Ag3AuIn8 (Ibam)

This crystal was modelled from AgIn2 (I4/mcm) by replacing 25% of the Ag by Au in an ordered pattern, then rearranging the Au and Ag atoms into a pattern of space group Ibam.

Method
Our DFT code relaxed the cell in r2SCAN, with our DFT code's soft PAW datasets, plane waves to 500 eV, Gaussian smearing of 0.1 eV. That geometry also served for the hybrid HSE12 (our DFT code). A copy was also relaxed with PBEsol (our DFT code) and the machine-learned potential PET-MAD-S 1.6.

Computing times, on virtual CPUs of a shared AMD EPYC server
Method | k-points | One run
r2SCAN (our DFT code) | 4×4×4 | 1.8 min on 2 CPUs
r2SCAN (VASP) | 4×4×4 | not given
PBEsol (our DFT code) | 4×4×4 | 66 s on 2 CPUs
HSE06 (our DFT code) | 4×4×4 | 71 s on 16 CPUs
HSE12 (our DFT code) | 4×4×4 | 93 s on 16 CPUs
PET-MAD-S 1.6 | n/a | under 1 s on 1 CPU
One run is the wall time to compute the 24-atom cell from scratch, at fixed geometry with those k-points, plus any analysis of its bands, orbitals and charges, which differs between methods.

HSE12 tends to make a metal's bands too wide and its moments too large, so a GGA is often nearer to measurement. HSE12 is a refit of the screened hybrid HSE06, with more exact exchange. The density of states is a broadened average over interpolated bands, and can be 20% or more from the value at the Fermi level itself. The k-mesh alone can make changes of about 3% in the density of states, so its trend here is hardly resolved.

Structure
data_Ag3AuIn8
_symmetry_space_group_name_H-M 'Ibam'
_symmetry_Int_Tables_number 72
_cell_length_a 9.642
_cell_length_b 11.591
_cell_length_c 9.63
_cell_angle_alpha 90
_cell_angle_beta 90
_cell_angle_gamma 90
loop_
_atom_site_label
_atom_site_fract_x
_atom_site_fract_y
_atom_site_fract_z
Au1 0 0.5 0.25
Ag1 0 0 0.25
Ag2 0 0.246 0.25
In1 0.2519 0.1239 0.1564
In2 0.0889 0.3755 0
In3 0.4012 0.3754 0

Stability
At 0 K, PET-MAD-S 1.6 finds no imaginary vibration at the zone centre.

Properties
Property | Method and value
Formation energy (eV/atom) | r2SCAN gives −0.084, PBEsol gives −0.090, PET-MAD-S 1.6 gives −0.073
Volume per atom (Å³) | r2SCAN gives 22.42, PBEsol gives 21.79, PET-MAD-S 1.6 gives 22.50
Bulk modulus (GPa) | PET-MAD-S 1.6 gives 55
Density of states within 0.4 eV of E_F (states/eV per atom) | r2SCAN gives 0.35, PBEsol gives 0.36, HSE12 gives 0.30

It has no band gap in r2SCAN. It has none in HSE06 or HSE12 either.